Crystal record: K3NaC4N4 (Fmm2)

This crystal was built from NaCN (Pmmn) by replacing 75% of the Na by K in an ordered pattern.

r2SCAN: meta-GGA DFT (our DFT code), gave the structure
HSE06: hybrid DFT (VASP), at the r2SCAN geometry
PBEsol: plane-wave DFT (our DFT code), relaxed for itself
PET-OMAD-S: machine-learned potential, relaxed for itself

Computing times, on virtual CPUs of a shared AMD EPYC server
Method | k-points | One run
r2SCAN (our DFT code) | 5×5×5 | 68 s on 1 CPU
PBEsol (our DFT code) | 5×5×5 | 45 s on 1 CPU
MS2 (GPAW) | 5×5×5 | not given
HSE06 (VASP) | 3×3×3 | not given
DD-r2SCANH (VASP) | 3×3×3 | not given
PET-OMAD-S | n/a | under 1 s on 1 CPU
One run is the wall time to compute the 12-atom cell from scratch, at fixed geometry with those k-points, plus any analysis of its bands, orbitals and charges, which differs between methods. One run of DD-r2SCANH (VASP) leaves out the run for its permittivity.

The formation energy's elemental references include diamond-cubic C.

The crystal is orthorhombic, Fmm2 (No. 42), with a = 8.332 Å, b = 12.327 Å, c = 9.725 Å. Its sites are C 8c (0, 0.2630, 0.331), 8d (0.205, 0, 0.179); N 8c (0, 0.2054, 0.426), 8d (0.262, 0, 0.069); K 4a (0, 0, 0.865), 8b (1/4, 1/4, 0.112); Na 4a (0, 0, 0.398). Na has 2 C at 2.73 and 4 N at 2.55 to 2.59 Å.

Property | r2SCAN | HSE06 | PBEsol | PET-OMAD-S
Band gap (eV) | 5.62 | 6.80 | 5.12 | n/a
Formation energy (eV/atom) | −0.384 | n/a | −0.193 | −0.205
Volume per atom (Å³) | 20.81 | n/a | 20.49 | 20.47
Bulk modulus (GPa) | n/a | n/a | n/a | 19
Long-wavelength refractive index | 1.43 | n/a | 1.47 | n/a

In r2SCAN the gap is nearly direct in this ordered cell; the valence edge is mainly C p, C s and N p; the conduction edge is mainly C p, N p and K d. The hybrid DD-r2SCANH in the program VASP disagrees on the band gap, giving 9.97 eV. Local-orbital LDA in the program SIESTA disagrees on the volume per atom, giving 18.75 Å³.

At 0 K, r2SCAN finds it unstable, with imaginary vibration at the zone centre (down to 51i cm⁻¹).